Relaxed structures: Sr3NiAu

Films of Sr3NiAu were cut with (010) or (110) faces. Each has the bulk's composition, and bare surfaces. Indices refer to the conventional cell of the ordered crystal (C2/m). The in-plane lattice was held at the bulk's, and all atoms relaxed.

Sr3NiAu (C2/m), relaxed in PBEsol:
{"group": "C2/m", "cell": {"a": 17.622, "b": 4.099, "c": 9.143, "beta": 98.34}, "sites": [["Au", "4i", 0.0754, 0.5, 0.6049], ["Ni", "4i", 0.2325, 0, 0.0351], ["Sr", "4i", 0.0584, 0, 0.3387], ["Sr", "4i", 0.1053, 0.5, 0.955], ["Sr", "4i", 0.2208, 0, 0.7028]]}

Sr3NiAu (C2/m), relaxed in r2SCAN+rVV10:
{"group": "C2/m", "cell": {"a": 17.988, "b": 4.111, "c": 9.313, "beta": 99.78}, "sites": [["Au", "4i", 0.0745, 0.5, 0.609], ["Ni", "4i", 0.2346, 0, 0.0315], ["Sr", "4i", 0.0589, 0, 0.3432], ["Sr", "4i", 0.1051, 0.5, 0.9571], ["Sr", "4i", 0.2193, 0, 0.7029]]}

The (010) surface of Sr3NiAu (C2/m), 8.2 Å film, relaxed in r2SCAN:
40
Lattice="9.4081 -0.1659 0 -2.9339 17.947 0 0 0 19.1497" pbc="T T F"
Sr 7.582 4.345 5.583
Sr -1.108 13.436 5.583
Sr 1.826 5.745 6.865
Sr 4.648 12.036 6.865
Au 6.106 1.923 7.033
Au 0.369 15.858 7.033
Ni 8.293 6.504 7.404
Sr 5.798 8.3 7.367
Sr 0.676 9.481 7.367
Ni -1.819 11.277 7.404
Sr 3.189 1.158 7.455
Sr 3.285 16.623 7.455
Ni -0.568 4.806 8.482
Ni 7.043 12.975 8.482
Sr 5.886 4.516 8.834
Sr 0.588 13.265 8.834
Sr 8.56 1.709 8.852
Sr -2.086 16.072 8.852
Au 2.632 7.582 9.309
Au 3.842 10.199 9.309
Au 5.309 1.226 9.841
Au 1.165 16.555 9.841
Sr 2.055 4.292 10.316
Sr -0.619 7.098 10.297
Sr 7.093 10.683 10.297
Sr 4.419 13.489 10.316
Ni 8.509 4.001 10.668
Ni -2.035 13.78 10.668
Ni -0.352 2.303 11.745
Sr 4.752 7.65 11.695
Sr 1.722 10.131 11.695
Ni 6.826 15.478 11.745
Sr 2.143 0.508 11.783
Sr 4.331 17.274 11.783
Au 1.835 6.885 12.117
Au 4.639 10.896 12.117
Sr 6.115 3.063 12.285
Sr 0.359 14.718 12.285
Sr 0.359 4.462 13.567
Sr 6.115 13.319 13.567

The (010) surface of Sr3NiAu (C2/m), 8.2 Å film, relaxed in PBEsol:
40
Lattice="9.1419 -0.0014 0 -2.5461 17.4338 0 0 0 19.1497" pbc="T T F"
Sr 7.488 4.059 5.74
Sr -0.892 13.373 5.74
Sr 1.948 5.51 6.87
Sr 4.648 11.922 6.87
Sr 5.76 8.247 7.184
Sr 0.836 9.186 7.184
Ni -0.936 6.448 7.316
Ni 7.532 10.985 7.316
Sr 2.929 1.053 7.362
Au 5.721 2.094 7.368
Au 0.875 15.338 7.368
Sr 3.667 16.379 7.362
Ni -0.422 4.58 8.452
Ni 7.018 12.852 8.452
Sr 5.739 4.832 8.898
Sr 0.857 12.6 8.898
Sr 8.197 1.774 9.062
Au 3.153 7.274 9.146
Au 3.442 10.159 9.146
Sr -1.601 15.659 9.062
Au 4.715 1.442 10.003
Au 1.88 15.991 10.003
Sr -0.328 6.942 10.087
Sr 6.923 10.491 10.087
Sr 2.13 3.883 10.252
Sr 4.466 13.549 10.252
Ni 8.291 4.135 10.698
Ni -1.695 13.297 10.698
Ni 8.805 2.268 11.834
Au 2.148 6.621 11.781
Sr 4.94 7.662 11.788
Sr 1.656 9.77 11.788
Au 4.448 10.811 11.781
Ni -2.209 15.165 11.834
Sr 2.109 0.469 11.965
Sr 4.487 16.964 11.965
Sr 5.921 3.205 12.28
Sr 0.675 14.227 12.28
Sr 0.381 4.656 13.409
Sr 6.215 12.776 13.409

The (010) surface of Sr3NiAu (C2/m), 8.2 Å film, relaxed in r2SCAN+rVV10:
40
Lattice="9.3127 -0.1234 0 -2.8262 17.7681 0 0 0 19.1497" pbc="T T F"
Sr 7.495 4.149 5.679
Sr -1.009 13.496 5.679
Sr 1.856 5.64 6.842
Sr 4.631 12.004 6.842
Sr 3.034 1.106 7.295
Au 5.902 1.966 7.301
Sr 5.729 8.281 7.322
Sr 0.758 9.363 7.322
Au 0.585 15.679 7.301
Sr 3.453 16.538 7.295
Ni 8.235 6.458 7.384
Ni -1.748 11.186 7.384
Ni -0.536 4.725 8.474
Ni 7.023 12.919 8.474
Sr 8.427 1.714 8.93
Sr 5.775 4.707 8.896
Sr 0.711 12.937 8.896
Sr -1.94 15.931 8.93
Au 3.082 7.329 9.192
Au 3.404 10.315 9.192
Au 4.817 1.431 9.958
Au 1.669 16.213 9.958
Sr -0.527 7.047 10.22
Sr 7.014 10.598 10.22
Sr 2.125 4.053 10.254
Sr 4.362 13.591 10.254
Ni 8.436 4.035 10.675
Ni -1.949 13.609 10.675
Sr 2.171 0.479 11.828
Ni -0.335 2.302 11.766
Au 1.998 6.795 11.848
Au 4.488 10.85 11.848
Ni 6.822 15.342 11.766
Sr 4.315 17.165 11.828
Sr 4.866 7.654 11.855
Sr 1.621 9.99 11.855
Sr 6.044 3.12 12.308
Sr 0.443 14.524 12.308
Sr 0.404 4.612 13.471
Sr 6.082 13.033 13.471

The (110) surface of Sr3NiAu (C2/m), 12.0 Å film, relaxed in r2SCAN:
30
Lattice="9.4081 -0.1615 0 -1.4669 9.209 0 0 0 24.507" pbc="T T F"
Sr 2.789 1.307 6.662
Ni 0.2 3.427 7.331
Sr 6.404 3.529 7.266
Sr -0.228 6.403 7.356
Au 2.394 7.734 8.101
Au 5.382 0.871 8.581
Sr 8.743 0.878 8.727
Ni 8.617 3.76 9.247
Sr 2.187 4.271 9.408
Sr 4.888 7.212 9.92
Sr 2.982 0.066 10.607
Sr 6.095 2.667 11.115
Ni -0.288 2.996 11.228
Sr -0.741 5.905 11.531
Au 2.469 6.468 11.919
Au 4.055 8.901 12.588
Sr 8.732 0.255 12.976
Ni 8.279 3.163 13.279
Sr 1.896 3.492 13.392
Sr 5.009 6.094 13.9
Sr 1.636 8.157 14.587
Sr 5.804 1.888 15.099
Ni 8.782 2.238 15.26
Sr -0.752 5.281 15.78
Au 2.609 5.288 15.926
Au 4.13 7.634 16.406
Sr 1.587 2.63 17.241
Ni 7.791 2.732 17.176
Sr 6.752 8.965 17.151
Sr 5.202 4.853 17.845

The (110) surface of Sr3NiAu (C2/m), 12.0 Å film, relaxed in PBEsol:
30
Lattice="9.1419 -0.0014 0 -1.273 8.9546 0 0 0 24.507" pbc="T T F"
Sr 2.614 1.337 6.672
Sr 6.206 3.574 7.264
Ni 0.233 3.295 7.415
Sr -0.161 6.224 7.369
Au 2.41 7.579 8.149
Au 5.126 1.002 8.624
Sr 8.448 0.991 8.781
Ni 8.306 3.877 9.287
Sr 2.188 4.168 9.424
Sr 4.876 7.094 9.942
Sr 2.822 0.145 10.624
Sr 5.928 2.758 11.126
Ni -0.196 2.878 11.222
Sr -0.594 5.76 11.554
Au 2.545 6.324 11.935
Au 4.051 8.769 12.572
Sr 8.463 0.378 12.953
Ni 8.065 3.26 13.285
Sr 1.941 3.38 13.381
Sr 5.048 5.993 13.883
Sr 1.72 7.999 14.565
Sr 5.682 1.97 15.083
Ni 8.705 2.26 15.22
Sr -0.578 5.147 15.726
Au 2.743 5.136 15.883
Au 4.186 7.514 16.358
Ni 7.636 2.843 17.092
Sr 6.757 8.869 17.138
Sr 1.664 2.564 17.243
Sr 5.255 4.801 17.835

The (110) surface of Sr3NiAu (C2/m), 12.0 Å film, relaxed in r2SCAN+rVV10:
30
Lattice="9.3128 -0.1202 0 -1.4131 9.1187 0 0 0 24.507" pbc="T T F"
Sr 2.736 1.292 6.661
Sr 6.32 3.523 7.279
Sr -0.205 6.32 7.333
Ni 0.209 3.363 7.362
Au 2.378 7.649 8.16
Au 5.289 0.889 8.617
Sr 8.635 0.877 8.748
Ni 8.522 3.757 9.266
Sr 2.196 4.234 9.409
Sr 4.878 7.148 9.93
Sr 2.916 0.104 10.633
Sr 6.027 2.678 11.129
Ni -0.258 2.944 11.233
Sr -0.697 5.86 11.513
Au 2.48 6.416 11.922
Au 4.043 8.839 12.585
Sr 8.634 0.277 12.994
Ni 8.194 3.193 13.274
Sr 1.91 3.459 13.378
Sr 5.02 6.033 13.874
Sr 1.645 8.107 14.577
Sr 5.741 1.903 15.098
Ni 8.727 2.26 15.241
Sr -0.699 5.26 15.759
Au 2.647 5.248 15.89
Au 4.145 7.606 16.347
Ni 7.728 2.774 17.145
Sr 1.617 2.614 17.228
Sr 6.728 8.935 17.174
Sr 5.201 4.845 17.846
